Relaxed structures: HfZrSbAs

One point defect at a time was put into HfZrSbAs: Sb-on-As antisite; Sb vacancy. The perfect cell has 32 atoms. Its lattice was held, and the atoms relaxed.

A neutral Sb-on-As antisite in HfZrSbAs (P63mc), 32-atom cell, relaxed in r2SCAN:
{"group": "P3m1", "cell": {"a": 7.841, "c": 13.244}, "sites": [["As", "1b", "1/3", "2/3", 0.8955], ["As", "3d", 0.3332, 0.1666, 0.8948], ["As", "3d", 0.3339, 0.1669, 0.3946], ["Hf", "1a", 0, 0, 0.9998], ["Hf", "1c", "2/3", "1/3", 0.5013], ["Hf", "3d", 0.0031, 0.5015, 0.9991], ["Hf", "3d", 0.1562, 0.3123, 0.5047], ["Sb", "1a", 0, 0, 0.649], ["Sb", "1b", "1/3", "2/3", 0.3962], ["Sb", "1c", "2/3", "1/3", 0.1346], ["Sb", "3d", 0.0002, 0.5001, 0.641], ["Sb", "3d", 0.1666, 0.3332, 0.1407], ["Zr", "1a", 0, 0, 0.2841], ["Zr", "1c", "2/3", "1/3", 0.7854], ["Zr", "3d", 0.169, 0.338, 0.7862], ["Zr", "3d", 0.5088, 0.0177, 0.2807]]}

A neutral Sb-on-As antisite in HfZrSbAs (P63mc), 32-atom cell, relaxed in PBEsol:
{"group": "P3m1", "cell": {"a": 7.744, "c": 13.181}, "sites": [["As", "1a", 0, 0, 0.8954], ["As", "3d", 0.0007, 0.5004, 0.3939], ["As", "3d", 0.5001, 0.0001, 0.8943], ["Hf", "1b", "1/3", "2/3", 0.5011], ["Hf", "1c", "2/3", "1/3", 0.9996], ["Hf", "3d", 0.1654, 0.3307, 0.999], ["Hf", "3d", 0.3551, 0.1776, 0.5046], ["Sb", "1a", 0, 0, 0.3966], ["Sb", "1b", "1/3", "2/3", 0.135], ["Sb", "1c", "2/3", "1/3", 0.6499], ["Sb", "3d", 0.1664, 0.3328, 0.6411], ["Sb", "3d", 0.3332, 0.1666, 0.141], ["Zr", "1b", "1/3", "2/3", 0.7855], ["Zr", "1c", "2/3", "1/3", 0.2843], ["Zr", "3d", 0.1751, 0.3501, 0.2809], ["Zr", "3d", 0.3285, 0.1642, 0.7865]]}

A neutral Sb vacancy in HfZrSbAs (P63mc), 32-atom cell, relaxed in r2SCAN:
{"group": "P3m1", "cell": {"a": 7.841, "c": 13.244}, "sites": [["As", "1b", "1/3", "2/3", 0.3945], ["As", "1b", "1/3", "2/3", 0.8967], ["As", "3d", 0.3325, 0.1663, 0.8922], ["As", "3d", 0.3331, 0.1665, 0.3973], ["Hf", "1a", 0, 0, 0.9971], ["Hf", "1c", "2/3", "1/3", 0.5009], ["Hf", "3d", 0.1702, 0.3404, 0.5], ["Hf", "3d", 0.5004, 0.0008, 0.0005], ["Sb", "1c", "2/3", "1/3", 0.1412], ["Sb", "3d", 0.0004, 0.5002, 0.6409], ["Sb", "3d", 0.1654, 0.3309, 0.141], ["Zr", "1a", 0, 0, 0.2884], ["Zr", "1c", "2/3", "1/3", 0.7841], ["Zr", "3d", 0.0002, 0.5001, 0.2848], ["Zr", "3d", 0.1719, 0.3439, 0.7855]]}

A neutral Sb vacancy in HfZrSbAs (P63mc), 32-atom cell, relaxed in PBEsol:
{"group": "P3m1", "cell": {"a": 7.744, "c": 13.181}, "sites": [["As", "1b", "1/3", "2/3", 0.3962], ["As", "1b", "1/3", "2/3", 0.8956], ["As", "3d", 0.3324, 0.1662, 0.8921], ["As", "3d", 0.3333, 0.1666, 0.3962], ["Hf", "1a", 0, 0, 0.9973], ["Hf", "1c", "2/3", "1/3", 0.5005], ["Hf", "3d", 0.1682, 0.3364, 0.5006], ["Hf", "3d", 0.5006, 0.0011, 0.0002], ["Sb", "1c", "2/3", "1/3", 0.1418], ["Sb", "3d", 0.0005, 0.5003, 0.6411], ["Sb", "3d", 0.1657, 0.3315, 0.1412], ["Zr", "1a", 0, 0, 0.288], ["Zr", "1c", "2/3", "1/3", 0.7845], ["Zr", "3d", 0.0012, 0.5006, 0.2853], ["Zr", "3d", 0.1708, 0.3417, 0.7853]]}
